Computed properties of Rb2SrMgBi2 (P-4m2)

Rb2SrMgBi2 was derived from Cs2SrMgBi2 (P-4m2) by replacing Cs by Rb.

Method
Structure relaxed by HSE06 in our DFT code. Relaxed separately: r2SCAN (our DFT code), the machine-learned potential MACE-MPA-0 and MS-B86bl (VASP).

Computing times, on virtual CPUs of a shared AMD EPYC server
Method | k-points | One run
HSE06 (our DFT code) | 5×5×3 | 64 s on 2 CPUs
r2SCAN (our DFT code) | 5×5×3 | 35 s on 1 CPU
MS-B86bl (VASP) | 5×5×3 | not given
mBJ (VASP) | 5×5×3 | not given
PBE0 (our DFT code) | 3×3×2 | 48 s on 1 CPU
MACE-MPA-0 | n/a | under 1 s on 1 CPU
One run is the wall time to compute the 6-atom cell from scratch, at fixed geometry with those k-points, plus any analysis of its bands, orbitals and charges, which differs between methods. Semilocal runs correct the energies, forces and stresses of PBE0 (our DFT code) for a coarse k-mesh, and a single run's time leaves them out.

Spin-orbit coupling is left out of the properties listed below, though the crystal holds Bi. MS-B86bl is a meta-GGA “made simple”, meant for molecules on metals. MS-B86bl typically makes a semiconductor's gap 0.8 eV too narrow.

Structure
The crystal is tetragonal (P-4m2). Its primitive cell in fractional coordinates:
a, b, c = 5.324, 5.324, 8.84 Å; α, β, γ = 90°, 90°, 90°
Mg 0.5 0.5 0
Sr 0 0 0
Rb 0 0.5 0.357
Rb 0.5 0 0.643
Bi 0 0.5 0.7934
Bi 0.5 0 0.2066

Properties
Band gap (eV): HSE06 gives 0.96, r2SCAN gives 0.87, MS-B86bl gives 0.62
Formation energy (eV/atom): HSE06 gives −0.657, r2SCAN gives −0.720, MACE-MPA-0 gives −0.547, MS-B86bl gives −0.558
Volume per atom (Å³): HSE06 gives 41.76, r2SCAN gives 41.74, MACE-MPA-0 gives 41.51, MS-B86bl gives 43.81
Bulk modulus (GPa): MACE-MPA-0 gives 16
Harmonic-mean electron mass (m_e): r2SCAN gives 0.121, MS-B86bl gives 0.106
Shear modulus (GPa): MACE-MPA-0 gives 9
Debye temperature from elasticity (K): MACE-MPA-0 gives 132

PBE0 typically makes a semiconductor's gap 0.5 eV too wide. The hybrid PBE0 in our DFT code disagrees on the band gap, giving 1.58 eV. mBJ in the program VASP disagrees on the band gap, giving 1.24 eV.

Stability
At 0 K, HSE06 finds no imaginary vibration at the zone centre.